Relaxed structures: In3AlGa2N6

In In3AlGa2N6, every Ga atom was replaced by B or Sc. Each began in the structure of In3AlGa2N6, and the atoms and the lattice relaxed within its symmetry.

In3AlGa2N6 (P31m), relaxed in PBE (CP2K):
{"group": "P31m", "cell": {"a": 5.871, "c": 5.564}, "sites": [["Al", "1a", 0, 0, 0.4949], ["Ga", "2b", "1/3", "2/3", 0.4951], ["In", "3c", 0, 0.6698, 0.9966], ["N", "1a", 0, 0, 0.1576], ["N", "2b", "1/3", "2/3", 0.1443], ["N", "3c", 0, 0.6774, 0.5997]]}

In3AlB2N6 (P31m), unstable to distortion according to a learned potential, relaxed in PBE (CP2K):
{"group": "P31m", "cell": {"a": 5.488, "c": 5.327}, "sites": [["Al", "1a", 0, 0, 0.49], ["B", "2b", "1/3", "2/3", 0.4798], ["In", "3c", 0, 0.6518, 0.9907], ["N", "1a", 0, 0, 0.1456], ["N", "2b", "1/3", "2/3", 0.201], ["N", "3c", 0, 0.6289, 0.5836]]}

In3Sc2AlN6 (P31m), relaxed in PBE (CP2K):
{"group": "P31m", "cell": {"a": 6.064, "c": 5.528}, "sites": [["Al", "1a", 0, 0, 0.5016], ["In", "3c", 0, 0.6747, 0.9988], ["N", "1a", 0, 0, 0.1567], ["N", "2b", "1/3", "2/3", 0.1288], ["N", "3c", 0, 0.691, 0.5992], ["Sc", "2b", "1/3", "2/3", 0.505]]}

In3Sc2AlN6 (P31m), held on the lattice of In3AlGa2N6, relaxed in LDA (Quantum ESPRESSO):
{"group": "P31m", "cell": {"a": 5.723, "c": 5.432}, "sites": [["Al", "1a", 0, 0, 0.4995], ["In", "3c", 0, 0.6744, 0.9934], ["N", "1a", 0, 0, 0.1588], ["N", "2b", "1/3", "2/3", 0.1302], ["N", "3c", 0, 0.6898, 0.606], ["Sc", "2b", "1/3", "2/3", 0.5015]]}

In3Sc2AlN6 (P31m), held on the lattice of In3AlGa2N6, relaxed in PBE (CP2K):
{"group": "P31m", "cell": {"a": 5.87, "c": 5.565}, "sites": [["Al", "1a", 0, 0, 0.5002], ["In", "3c", 0, 0.6748, 0.9936], ["N", "1a", 0, 0, 0.162], ["N", "2b", "1/3", "2/3", 0.1324], ["N", "3c", 0, 0.6907, 0.6032], ["Sc", "2b", "1/3", "2/3", 0.5013]]}
